Ru2NbN2 (R3m)

This crystal was modelled from Hf2ZrN2 (R3m; itself made from Hf3N2 by substitution) by replacing Zr by Nb, then replacing Hf by Ru.

Structure relaxed by PBE in the program VASP. Relaxed separately: the machine-learned potential PET-OMAD-S.

Computing times, on virtual CPUs of a shared server
Method | k-points | One run
PBE (VASP) | 14×14×14 | 3.7 min on 2 CPUs
r2SCAN (VASP) | 14×14×14 | 6.3 min on 4 CPUs
PET-OMAD-S | n/a | under 1 s on 1 CPU
One run is the wall time to compute the 5-atom cell from scratch, at fixed geometry with those k-points, plus any analysis of its bands, orbitals and charges, which differs between methods.

A machine-learned potential finds that this structure, once disturbed, distorts and gains at least 225 meV per atom. The density of states is a broadened average over interpolated bands, and can be 20% or more from the value at the Fermi level itself. A review of the runs doubts the volume per atom, density of states and formation energy, as the cell's symmetry or starting geometry may have kept it from a lower structure.

Method | Formation energy (eV/atom) | Volume per atom (Å³) | Density of states at E_F (states/eV per atom)
PBE | 0.195 | 11.97 | 0.62
PET-OMAD-S | 0.078 | 11.39 | n/a

It has no band gap in PBE, and the states at the Fermi level are mainly Ru d and Nb d.

At 0 K, PET-OMAD-S finds it unstable, with imaginary vibration at the zone centre (down to 82i cm⁻¹). In PBE it is unstable against its elements.

The crystal is trigonal (R3m). Its primitive cell in JSON:
{"lattice_angstrom": [[1.6194, 2.8049, 0.0], [-1.6194, 2.8049, 0.0], [0.0, -1.8699, 6.5857]], "species": ["N", "N", "Nb", "Ru", "Ru"], "fractional": [[0.6042, 0.6042, 0.8127], [0.4092, 0.4092, 0.2275], [0.2224, 0.2224, 0.6671], [0.7718, 0.7718, 0.3155], [0.9924, 0.9924, 0.9773]]}